Relaxed structures: NiAl2

In NiAl2, every Al atom was replaced by Si, Ge or In. Each began in the structure of NiAl2, and the atoms and the lattice relaxed within its symmetry.

NiSi2 (P-3m1), held on the lattice of NiAl2, relaxed in PBEsol (GPAW):
{"group": "P-3m1", "cell": {"a": 2.783, "c": 6.055}, "sites": [["Ni", "1a", 0, 0, 0], ["Si", "2d", "1/3", "2/3", 0.6927]]}
